Relaxed structures: ZrAu2Ga

Films of ZrAu2Ga with (110) faces were cut to different thicknesses. Each has the bulk's composition, and bare surfaces. The in-plane lattice was held at the bulk's, and all atoms relaxed.

ZrAu2Ga (Fm-3m), relaxed in PBEsol+SOC (our DFT code):
{"group": "Fm-3m", "cell": {"a": 6.565}, "sites": [["Au", "8c", 0.25, 0.25, 0.25], ["Ga", "4b", 0, 0, 0.5], ["Zr", "4a", 0, 0, 0]]}

ZrAu2Ga (Fm-3m), relaxed in GAM (VASP):
{"group": "Fm-3m", "cell": {"a": 6.692}, "sites": [["Au", "8c", 0.25, 0.25, 0.25], ["Ga", "4b", 0, 0, 0.5], ["Zr", "4a", 0, 0, 0]]}

ZrAu2Ga (Fm-3m), relaxed in r2SCAN+SOC (our DFT code):
{"group": "Fm-3m", "cell": {"a": 6.61}, "sites": [["Au", "8c", 0.25, 0.25, 0.25], ["Ga", "4b", 0, 0, 0.5], ["Zr", "4a", 0, 0, 0]]}

The (110) surface of ZrAu2Ga (Fm-3m), 4.6 Å film, relaxed in r2SCAN (our DFT code):
8
Lattice="6.6212 0 0 0 4.6819 0 0 0 15.3244" pbc="T T F"
Au 1.825 0 6.253
Au 4.797 0 6.253
Ga 0 2.341 6.427
Zr 3.311 2.341 7.031
Zr 0 0 8.294
Ga 3.311 0 8.897
Au 1.486 2.341 9.071
Au 5.135 2.341 9.071

The (110) surface of ZrAu2Ga (Fm-3m), 4.6 Å film, relaxed in PBEsol (GPAW):
8
Lattice="6.5802 0 0 0 4.6529 0 0 0 15.3244" pbc="T T F"
Au 1.804 0 6.266
Au 4.776 0 6.266
Ga 0 2.326 6.449
Zr 3.29 2.326 7.011
Zr 0 0 8.313
Ga 3.29 0 8.875
Au 1.486 2.326 9.058
Au 5.094 2.326 9.058

The (110) surface of ZrAu2Ga (Fm-3m), 4.6 Å film, relaxed in PBEsol+SOC (our DFT code):
8
Lattice="6.5651 0 0 0 4.6422 0 0 0 15.3244" pbc="T T F"
Au 1.807 0 6.281
Au 4.758 0 6.281
Ga 0 2.321 6.439
Zr 3.283 2.321 7.01
Zr 0 0 8.314
Ga 3.283 0 8.885
Au 1.476 2.321 9.043
Au 5.09 2.321 9.043

The (110) surface of ZrAu2Ga (Fm-3m), 4.6 Å film, relaxed in GAM (VASP):
8
Lattice="6.692 0 0 0 4.732 0 0 0 15.3244" pbc="T T F"
Au 1.823 0 6.145
Au 4.869 0 6.145
Ga 0 2.366 6.535
Zr 3.346 2.366 7.024
Zr 0 0 8.3
Ga 3.346 0 8.79
Au 1.523 2.366 9.179
Au 5.169 2.366 9.179

The (110) surface of ZrAu2Ga (Fm-3m), 4.6 Å film, relaxed in r2SCAN+SOC (our DFT code):
8
Lattice="6.6096 0 0 0 4.6737 0 0 0 15.3244" pbc="T T F"
Au 1.822 0 6.263
Au 4.788 0 6.263
Ga 0 2.337 6.416
Zr 3.305 2.337 7.024
Zr 0 0 8.3
Ga 3.305 0 8.909
Au 1.483 2.337 9.061
Au 5.127 2.337 9.061

The (110) surface of ZrAu2Ga (Fm-3m), 7.0 Å film, relaxed in r2SCAN (our DFT code):
12
Lattice="6.6212 0 0 0 4.6819 0 0 0 17.6488" pbc="T T F"
Au 1.647 0 6.385
Au 4.975 0 6.385
Ga 0 2.341 6.389
Zr 3.311 2.341 6.7
Zr 0 0 8.824
Ga 3.311 0 8.824
Au 1.538 2.341 8.824
Au 5.083 2.341 8.824
Zr 3.311 2.341 10.949
Au 1.647 0 11.264
Au 4.975 0 11.264
Ga 0 2.341 11.26

The (110) surface of ZrAu2Ga (Fm-3m), 7.0 Å film, relaxed in PBEsol (GPAW):
12
Lattice="6.5802 0 0 0 4.6529 0 0 0 17.6488" pbc="T T F"
Au 1.636 0 6.421
Au 4.944 0 6.421
Ga 0 2.326 6.416
Zr 3.29 2.326 6.683
Zr 0 0 8.824
Ga 3.29 0 8.824
Au 1.55 2.326 8.824
Au 5.03 2.326 8.824
Zr 3.29 2.326 10.966
Au 1.636 0 11.227
Au 4.944 0 11.227
Ga 0 2.326 11.233

The (110) surface of ZrAu2Ga (Fm-3m), 7.0 Å film, relaxed in PBEsol+SOC (our DFT code):
12
Lattice="6.5651 0 0 0 4.6422 0 0 0 17.6488" pbc="T T F"
Au 1.63 0 6.444
Au 4.935 0 6.444
Ga 0 2.321 6.417
Zr 3.283 2.321 6.681
Zr 0 0 8.824
Ga 3.283 0 8.824
Au 1.548 2.321 8.824
Au 5.018 2.321 8.824
Zr 3.283 2.321 10.968
Au 1.63 0 11.205
Au 4.935 0 11.205
Ga 0 2.321 11.232

The (110) surface of ZrAu2Ga (Fm-3m), 7.0 Å film, relaxed in GAM (VASP):
12
Lattice="6.692 0 0 0 4.732 0 0 0 17.6488" pbc="T T F"
Au 1.666 0 6.329
Au 5.026 0 6.329
Ga 0 2.366 6.398
Zr 3.346 2.366 6.67
Zr 0 0 8.824
Ga 3.346 0 8.824
Au 1.566 2.366 8.824
Au 5.126 2.366 8.824
Zr 3.346 2.366 10.979
Au 1.666 0 11.32
Au 5.026 0 11.32
Ga 0 2.366 11.251

The (110) surface of ZrAu2Ga (Fm-3m), 7.0 Å film, relaxed in r2SCAN+SOC (our DFT code):
12
Lattice="6.6096 0 0 0 4.6737 0 0 0 17.6488" pbc="T T F"
Au 1.638 0 6.402
Au 4.972 0 6.402
Ga 0 2.337 6.388
Zr 3.305 2.337 6.691
Zr 0 0 8.824
Ga 3.305 0 8.824
Au 1.542 2.337 8.824
Au 5.068 2.337 8.824
Zr 3.305 2.337 10.958
Au 1.638 0 11.247
Au 4.972 0 11.247
Ga 0 2.337 11.261

The (110) surface of ZrAu2Ga (Fm-3m), 9.3 Å film, relaxed in r2SCAN (our DFT code):
16
Lattice="6.6212 0 0 0 4.6819 0 0 0 19.9733" pbc="T T F"
Au 1.756 0 6.189
Au 4.865 0 6.189
Ga 0 2.341 6.525
Zr 3.311 2.341 6.788
Zr 0 0 8.38
Ga 3.311 0 8.7
Au 1.626 2.341 9.088
Au 4.995 2.341 9.088
Au 1.684 0 10.885
Au 4.937 0 10.885
Ga 0 2.341 11.273
Zr 3.311 2.341 11.593
Zr 0 0 13.185
Ga 3.311 0 13.448
Au 1.555 2.341 13.784
Au 5.066 2.341 13.784

The (110) surface of ZrAu2Ga (Fm-3m), 9.3 Å film, relaxed in PBEsol (GPAW):
16
Lattice="6.5802 0 0 0 4.6529 0 0 0 19.9733" pbc="T T F"
Au 1.733 0 6.23
Au 4.847 0 6.23
Ga 0 2.326 6.553
Zr 3.29 2.326 6.796
Zr 0 0 8.422
Ga 3.29 0 8.688
Au 1.619 2.326 9.082
Au 4.961 2.326 9.082
Au 1.671 0 10.891
Au 4.909 0 10.891
Ga 0 2.326 11.285
Zr 3.29 2.326 11.552
Zr 0 0 13.178
Ga 3.29 0 13.42
Au 1.557 2.326 13.744
Au 5.023 2.326 13.744

The (110) surface of ZrAu2Ga (Fm-3m), 9.3 Å film, relaxed in PBEsol+SOC (our DFT code):
16
Lattice="6.5651 0 0 0 4.6422 0 0 0 19.9733" pbc="T T F"
Au 1.737 0 6.255
Au 4.828 0 6.255
Ga 0 2.321 6.55
Zr 3.283 2.321 6.8
Zr 0 0 8.425
Ga 3.283 0 8.701
Au 1.617 2.321 9.097
Au 4.948 2.321 9.097
Au 1.665 0 10.876
Au 4.9 0 10.876
Ga 0 2.321 11.273
Zr 3.283 2.321 11.548
Zr 0 0 13.174
Ga 3.283 0 13.423
Au 1.546 2.321 13.719
Au 5.019 2.321 13.719

The (110) surface of ZrAu2Ga (Fm-3m), 9.3 Å film, relaxed in GAM (VASP):
16
Lattice="6.692 0 0 0 4.732 0 0 0 19.9733" pbc="T T F"
Au 1.741 0 6.053
Au 4.951 0 6.053
Ga 0 2.366 6.534
Zr 3.346 2.366 6.71
Zr 0 0 8.396
Ga 3.346 0 8.612
Au 1.665 2.366 9.05
Au 5.027 2.366 9.05
Au 1.681 0 10.923
Au 5.011 0 10.923
Ga 0 2.366 11.362
Zr 3.346 2.366 11.577
Zr 0 0 13.264
Ga 3.346 0 13.439
Au 1.605 2.366 13.92
Au 5.087 2.366 13.92

The (110) surface of ZrAu2Ga (Fm-3m), 9.3 Å film, relaxed in r2SCAN+SOC (our DFT code):
16
Lattice="6.6096 0 0 0 4.6737 0 0 0 19.9733" pbc="T T F"
Au 1.751 0 6.209
Au 4.859 0 6.209
Ga 0 2.337 6.513
Zr 3.305 2.337 6.775
Zr 0 0 8.394
Ga 3.305 0 8.714
Au 1.633 2.337 9.088
Au 4.976 2.337 9.088
Au 1.672 0 10.885
Au 4.938 0 10.885
Ga 0 2.337 11.259
Zr 3.305 2.337 11.579
Zr 0 0 13.199
Ga 3.305 0 13.46
Au 1.554 2.337 13.764
Au 5.056 2.337 13.764
